Relaxed structures: NbWS3Se

In NbWS3Se, one S atom in 12 (site 2 of 3) was replaced by P, As or Br. All runs used one cell of 24 atoms, in which the atoms and the lattice relaxed.

P substituting for S (site 2 of 3) in NbWS3Se (P3m1), 1 in 12, relaxed in PBE+D3(BJ):
{"group": "P3m1", "cell": {"a": 6.543, "c": 12.011}, "sites": [["Nb", "1c", "2/3", "1/3", 0.2484], ["Nb", "3d", 0.1681, 0.3362, 0.246], ["P", "1c", "2/3", "1/3", 0.8839], ["S", "1a", 0, 0, 0.116], ["S", "1a", 0, 0, 0.3758], ["S", "3d", 0.0003, 0.5002, 0.378], ["S", "3d", 0.1664, 0.3328, 0.8842], ["S", "3d", 0.5015, 0.0031, 0.1149], ["Se", "1c", "2/3", "1/3", 0.6182], ["Se", "3d", 0.1657, 0.3315, 0.6168], ["W", "1a", 0, 0, 0.7589], ["W", "3d", 0.0014, 0.5007, 0.7597]]}

As substituting for S (site 2 of 3) in NbWS3Se (P3m1), 1 in 12, relaxed in PBE+D3(BJ):
{"group": "P3m1", "cell": {"a": 6.549, "c": 12.028}, "sites": [["As", "1c", "2/3", "1/3", 0.8977], ["Nb", "1c", "2/3", "1/3", 0.2492], ["Nb", "3d", 0.1662, 0.3324, 0.2459], ["S", "1a", 0, 0, 0.1148], ["S", "1a", 0, 0, 0.377], ["S", "3d", 0.0015, 0.5008, 0.3775], ["S", "3d", 0.1665, 0.3329, 0.8822], ["S", "3d", 0.5013, 0.0027, 0.1159], ["Se", "1c", "2/3", "1/3", 0.6192], ["Se", "3d", 0.1659, 0.3319, 0.6154], ["W", "1a", 0, 0, 0.7571], ["W", "3d", 0.0034, 0.5017, 0.758]]}

Br substituting for S (site 2 of 3) in NbWS3Se (P3m1), 1 in 12, relaxed in PBE+D3(BJ):
{"group": "P3m1", "cell": {"a": 6.524, "c": 12.106}, "sites": [["Br", "1c", "2/3", "1/3", 0.8984], ["Nb", "1c", "2/3", "1/3", 0.2498], ["Nb", "3d", 0.165, 0.3301, 0.2498], ["S", "1a", 0, 0, 0.118], ["S", "1a", 0, 0, 0.3814], ["S", "3d", 0.0005, 0.5002, 0.3797], ["S", "3d", 0.0013, 0.5007, 0.1199], ["S", "3d", 0.1663, 0.3325, 0.8798], ["Se", "1c", "2/3", "1/3", 0.6162], ["Se", "3d", 0.1675, 0.3351, 0.6113], ["W", "1a", 0, 0, 0.7531], ["W", "3d", 0.0059, 0.503, 0.7538]]}
